Magnetic moments of Dy4Zr5Ni2As4 (P4/mbm)

The starting structure is that of Zr9Ni2P4 (P4/mbm), with the Zr on one of its sites replaced by Dy, and P replaced by As.

VASP relaxed the atoms and the lattice in PBE, with PBE PAW potentials (Ni_pv, As, Zr_sv, Dy_3), a 520 eV cutoff, Gaussian smearing of 0.1 eV and 2×2×7 k-points along the computed cell's own vectors. The spins are collinear and spin–orbit coupling is left out, so no moment has an orbital part. An atom's moment is the part within a sphere round it, so the atoms' moments needn't add up to the cell's.

Computing times, on virtual CPUs of a shared Intel Xeon server
Method | k-points | Work | Runs | Total CPU time
PBE (VASP) | 2×2×7 | 1 cell of 30 atoms, relaxed | 5 | 13 h
A total includes any relaxation, mostly from another method's geometry, and further runs for band edges, spin states, other properties or references, whose cells and meshes can differ.

The 4f electrons of Dy are frozen in the core, as in Dy³⁺, so no computed moment includes theirs. By Hund's rules the free ion has 10 μB, from spin and orbit together, and a crystal's field can lower that. The PBE formation energy is against the pure elements, each relaxed by the same method, and has no fitted corrections. In a test on known compounds, such values lay typically 0.05 eV per atom from measured enthalpies, and over 0.18 in one case of ten. It doesn't show whether the crystal is stable against other compounds.

Net spin moment of the 30-atom cell, without the 4f electrons of Dy: PBE gives 0.00 μB
Formation energy: PBE gives −0.811 eV/atom
Volume: PBE gives 20.76 Å³ per atom

In PBE the state given has no atom with a moment of 0.1 μB or more, and no gap or one of under 0.1 eV. Its spins started with sizes of 1.5 μB on Ni. The crystal was first relaxed from a start with parallel spins, and two other patterns of signs were then tried at that geometry. Both ended with much the same moments as the first. An order that wasn't tried may lie lower. The relaxation kept the symmetry of the atoms and their starting spins. Any distortions of under 0.02 Å were then averaged out.

The crystal is tetragonal, P4/mbm (No. 127), with a = 12.682 Å, c = 3.873 Å. These and the sites are of the conventional cell, and the computed one has 30 atoms.

Element | Site | Position | Spin moment in PBE, without the 4f electrons of Dy (μB)
Ni | 4g | 0.2552, 0.2448, 0 | 0.00
As | 8i | 0.2322, 0.0519, 0 | 0.00
Zr | 2a | 0, 0, 0 | 0.00
Zr | 4g | 0.0901, 0.4099, 0 | 0.00
Zr | 4h | 0.3876, 0.1124, 1/2 | 0.00
Dy | 8j | 0.1123, 0.1847, 1/2 | 0.00